Relaxed structures: Au3In

In Au3In, a fraction x of the In atoms was replaced by Sb. Every composition used one cell of 16 atoms with 4 of these sites, and the atoms and the lattice relaxed.

Au3In (Pmmn), relaxed in mBEEF (VASP) (doubtful: the k-mesh, or the interpolation on it, may be too coarse):
{"group": "Pmmn", "origin": 2, "cell": {"a": 4.639, "b": 5.958, "c": 5.176}, "sites": [["Au", "2a", 0.25, 0.25, 0.1634], ["Au", "4e", 0.25, 0.0009, 0.6682], ["In", "2b", 0.25, 0.75, 0.1749]]}

Au6InSb (Pmm2), relaxed in r2SCAN (our DFT code) (doubtful: the k-mesh, or the interpolation on it, may be too coarse):
{"group": "Pmm2", "cell": {"a": 4.679, "b": 6.301, "c": 5.159}, "sites": [["Au", "1a", 0, 0, 0.8228], ["Au", "1d", 0.5, 0.5, 0.1607], ["Au", "2g", 0, 0.258, 0.338], ["Au", "2h", 0.5, 0.2564, 0.6676], ["In", "1b", 0, 0.5, 0.8324], ["Sb", "1c", 0.5, 0, 0.173]]}

Au6InSb (Pmm2), relaxed in mBEEF (VASP) (doubtful: the k-mesh, or the interpolation on it, may be too coarse):
{"group": "Pmm2", "cell": {"a": 4.622, "b": 6.338, "c": 5.039}, "sites": [["Au", "1a", 0, 0, 0.8342], ["Au", "1d", 0.5, 0.5, 0.1547], ["Au", "2g", 0, 0.2585, 0.336], ["Au", "2h", 0.5, 0.2518, 0.6677], ["In", "1b", 0, 0.5, 0.8223], ["Sb", "1c", 0.5, 0, 0.1814]]}

Au12InSb3 (Fmm2), unstable to distortion according to a learned potential, relaxed in r2SCAN (our DFT code) (doubtful: the k-mesh, or the interpolation on it, may be too coarse):
{"group": "Fmm2", "cell": {"a": 10.114, "b": 11.838, "c": 10.271}, "sites": [["Au", "8c", 0, 0.1251, 0.5779], ["Au", "8c", 0, 0.1256, 0.0824], ["Au", "8c", 0, 0.2479, 0.3363], ["Au", "8d", 0.2392, 0, 0.1721], ["Au", "16e", 0.2471, 0.1223, 0.4205], ["In", "4a", 0, 0, 0.3332], ["Sb", "4a", 0, 0, 0.8236], ["Sb", "8b", 0.25, 0.25, 0.1618]]}

Au3Sb (Pmmn), relaxed in PBEsol (our DFT code) (doubtful: the k-mesh, or the interpolation on it, may be too coarse):
{"group": "Pmmn", "origin": 2, "cell": {"a": 4.532, "b": 5.856, "c": 5.813}, "sites": [["Au", "2a", 0.25, 0.25, 0.2123], ["Au", "4e", 0.25, 0.0051, 0.6515], ["Sb", "2b", 0.25, 0.75, 0.1228]]}
